Relaxed structures: LuMn4Al8

In LuMn4Al8 at 4 GPa, every Mn atom was replaced by Cr, Fe or Re. Each began in the structure of LuMn4Al8, and the atoms and the lattice relaxed at 4 GPa within its symmetry.

LuCr4Al8 (I4/mmm), at 4 GPa, relaxed in PBEsol (VASP):
{"group": "I4/mmm", "cell": {"a": 8.697, "c": 4.955}, "sites": [["Al", "8i", 0, 0.3353, 0], ["Al", "8j", 0, 0.219, 0.5], ["Cr", "8f", 0.25, 0.25, 0.25], ["Lu", "2a", 0, 0, 0]]}

LuFe4Al8 (I4/mmm), at 4 GPa, spin-polarized, relaxed in PBEsol (VASP):
{"group": "I4/mmm", "cell": {"a": 8.488, "c": 4.913}, "sites": [["Al", "8i", 0, 0.339, 0], ["Al", "8j", 0, 0.2185, 0.5], ["Fe", "8f", 0.25, 0.25, 0.25], ["Lu", "2a", 0, 0, 0]]}

LuRe4Al8 (I4/mmm), at 4 GPa, relaxed in PBEsol (VASP):
{"group": "I4/mmm", "cell": {"a": 8.884, "c": 5.124}, "sites": [["Al", "8i", 0, 0.3448, 0], ["Al", "8j", 0, 0.2122, 0.5], ["Lu", "2a", 0, 0, 0], ["Re", "8f", 0.25, 0.25, 0.25]]}
